Relaxed structures: GaAlBAs3

In GaAlBAs3, every As atom was replaced by P or Sb. Each began in the structure of GaAlBAs3, and the atoms and the lattice relaxed within its symmetry.

GaAlBAs3 (C2221), relaxed in r2SCAN (our DFT code):
{"group": "C222_1", "cell": {"a": 5.426, "b": 16.013, "c": 5.352}, "sites": [["Al", "4b", 0, 0.2536, 0.75], ["As", "4a", 0.2103, 0.5, 0], ["As", "8c", 0.2239, 0.3424, 0.4608], ["B", "4b", 0, 0.4247, 0.25], ["Ga", "4b", 0, 0.0829, 0.25]]}

GaAlBAs3 (C2221), relaxed in PBEsol (our DFT code):
{"group": "C222_1", "cell": {"a": 5.411, "b": 15.971, "c": 5.335}, "sites": [["Al", "4b", 0, 0.2542, 0.75], ["As", "4a", 0.2095, 0.5, 0], ["As", "8c", 0.2224, 0.3429, 0.4576], ["B", "4b", 0, 0.4255, 0.25], ["Ga", "4b", 0, 0.0836, 0.25]]}

GaAlBAs3 (C2221), relaxed in SCAN (VASP):
{"group": "C222_1", "cell": {"a": 5.419, "b": 15.987, "c": 5.341}, "sites": [["Al", "4b", 0, 0.2537, 0.75], ["As", "4a", 0.2094, 0.5, 0], ["As", "8c", 0.2233, 0.3424, 0.4599], ["B", "4b", 0, 0.4248, 0.25], ["Ga", "4b", 0, 0.0827, 0.25]]}

GaAlBAs3 (C2221), relaxed in LDA (CP2K):
{"group": "C222_1", "cell": {"a": 5.37, "b": 15.85, "c": 5.298}, "sites": [["Al", "4b", 0, 0.254, 0.75], ["As", "4a", 0.2095, 0.5, 0], ["As", "8c", 0.2226, 0.3426, 0.4583], ["B", "4b", 0, 0.4252, 0.25], ["Ga", "4b", 0, 0.0834, 0.25]]}

GaAlBP3 (C2221), relaxed in r2SCAN (our DFT code):
{"group": "C222_1", "cell": {"a": 5.205, "b": 15.368, "c": 5.122}, "sites": [["Al", "4b", 0, 0.2534, 0.75], ["B", "4b", 0, 0.4253, 0.25], ["Ga", "4b", 0, 0.0826, 0.25], ["P", "4a", 0.2072, 0.5, 0], ["P", "8c", 0.2217, 0.3434, 0.4588]]}

GaAlBP3 (C2221), relaxed in PBEsol (our DFT code):
{"group": "C222_1", "cell": {"a": 5.185, "b": 15.32, "c": 5.099}, "sites": [["Al", "4b", 0, 0.2539, 0.75], ["B", "4b", 0, 0.4262, 0.25], ["Ga", "4b", 0, 0.0833, 0.25], ["P", "4a", 0.2064, 0.5, 0], ["P", "8c", 0.2201, 0.3439, 0.4557]]}

GaAlBP3 (C2221), relaxed in LDA (CP2K):
{"group": "C222_1", "cell": {"a": 5.149, "b": 15.207, "c": 5.068}, "sites": [["Al", "4b", 0, 0.2537, 0.75], ["B", "4b", 0, 0.4258, 0.25], ["Ga", "4b", 0, 0.0831, 0.25], ["P", "4a", 0.2065, 0.5, 0], ["P", "8c", 0.2204, 0.3435, 0.4565]]}

GaAlBSb3 (C2221), relaxed in r2SCAN (our DFT code):
{"group": "C222_1", "cell": {"a": 5.893, "b": 17.446, "c": 5.834}, "sites": [["Al", "4b", 0, 0.2541, 0.75], ["B", "4b", 0, 0.425, 0.25], ["Ga", "4b", 0, 0.0831, 0.25], ["Sb", "4a", 0.2143, 0.5, 0], ["Sb", "8c", 0.2262, 0.3424, 0.4623]]}

GaAlBSb3 (C2221), relaxed in PBEsol (our DFT code):
{"group": "C222_1", "cell": {"a": 5.864, "b": 17.357, "c": 5.805}, "sites": [["Al", "4b", 0, 0.2547, 0.75], ["B", "4b", 0, 0.4258, 0.25], ["Ga", "4b", 0, 0.0837, 0.25], ["Sb", "4a", 0.2136, 0.5, 0], ["Sb", "8c", 0.2249, 0.3428, 0.4592]]}

GaAlBSb3 (C2221), relaxed in SCAN (VASP):
{"group": "C222_1", "cell": {"a": 5.885, "b": 17.43, "c": 5.827}, "sites": [["Al", "4b", 0, 0.254, 0.75], ["B", "4b", 0, 0.4251, 0.25], ["Ga", "4b", 0, 0.083, 0.25], ["Sb", "4a", 0.2145, 0.5, 0], ["Sb", "8c", 0.2262, 0.3425, 0.4623]]}

GaAlBSb3 (C2221), relaxed in LDA (CP2K):
{"group": "C222_1", "cell": {"a": 5.815, "b": 17.216, "c": 5.76}, "sites": [["Al", "4b", 0, 0.2544, 0.75], ["B", "4b", 0, 0.4252, 0.25], ["Ga", "4b", 0, 0.0833, 0.25], ["Sb", "4a", 0.214, 0.5, 0], ["Sb", "8c", 0.2258, 0.3423, 0.4611]]}

GaAlBP3 (C2221), held on the lattice of GaAlBAs3, relaxed in r2SCAN (our DFT code):
{"group": "C222_1", "cell": {"a": 5.426, "b": 16.014, "c": 5.352}, "sites": [["Al", "4b", 0, 0.2525, 0.75], ["B", "4b", 0, 0.4236, 0.25], ["Ga", "4b", 0, 0.0812, 0.25], ["P", "4a", 0.2062, 0.5, 0], ["P", "8c", 0.2227, 0.3429, 0.4619]]}

GaAlBP3 (C2221), held on the lattice of GaAlBAs3, relaxed in PBEsol (our DFT code):
{"group": "C222_1", "cell": {"a": 5.411, "b": 15.971, "c": 5.335}, "sites": [["Al", "4b", 0, 0.2528, 0.75], ["B", "4b", 0, 0.4243, 0.25], ["Ga", "4b", 0, 0.0814, 0.25], ["P", "4a", 0.2042, 0.5, 0], ["P", "8c", 0.221, 0.3435, 0.4592]]}

GaAlBP3 (C2221), held on the lattice of GaAlBAs3, relaxed in LDA (CP2K):
{"group": "C222_1", "cell": {"a": 5.37, "b": 15.85, "c": 5.298}, "sites": [["Al", "4b", 0, 0.2527, 0.75], ["B", "4b", 0, 0.4241, 0.25], ["Ga", "4b", 0, 0.0813, 0.25], ["P", "4a", 0.2048, 0.5, 0], ["P", "8c", 0.2215, 0.3433, 0.46]]}
